Hexagonal WRuP2Cl2 from first principles

WRuP2Cl2 was modelled from WMoP2Cl2 (P-6m2; itself made from MoTe2 by substitution) by replacing Mo by Ru.

Method
The geometry is from rev-vdW-DF2 (VASP, 500 eV cutoff) under symmetry constraints.

Computing times, on virtual CPUs of a shared server
Method | k-points | One run
rev-vdW-DF2 (VASP) | 15×15×3 | not given
r2SCAN (Quantum ESPRESSO) | 15×15×3 | 5.7 min on 4 CPUs
One run is the wall time to compute the 6-atom cell from scratch, at fixed geometry with those k-points, plus any analysis of its bands, orbitals and charges, which differs between methods.

A machine-learned potential finds that this structure, once disturbed, distorts and gains at least 287 meV per atom. The density of states is a broadened average over interpolated bands, and can be 20% or more from the value at the Fermi level itself. The formation energy's elemental references include orthorhombic P.

Structure
The crystal is hexagonal (P-6m2). Its primitive cell in POSCAR format:
WRuP2Cl2
1.0
3.0215 0 0
-1.5107 2.6167 0
0 0 13.2847
P Cl Ru W
2 2 1 1
Direct
0 0 0.3755
0 0 0.6245
0.3333 0.6667 0.8609
0.3333 0.6667 0.1391
0.3333 0.6667 0.5
0 0 0

Properties
Property | rev-vdW-DF2
Formation energy (eV/atom) | −0.127
Volume per atom (Å³) | 17.51
Density of states at E_F (states/eV per atom) | 0.46

It has no band gap in rev-vdW-DF2, and the states at the Fermi level are mainly W d and Ru d.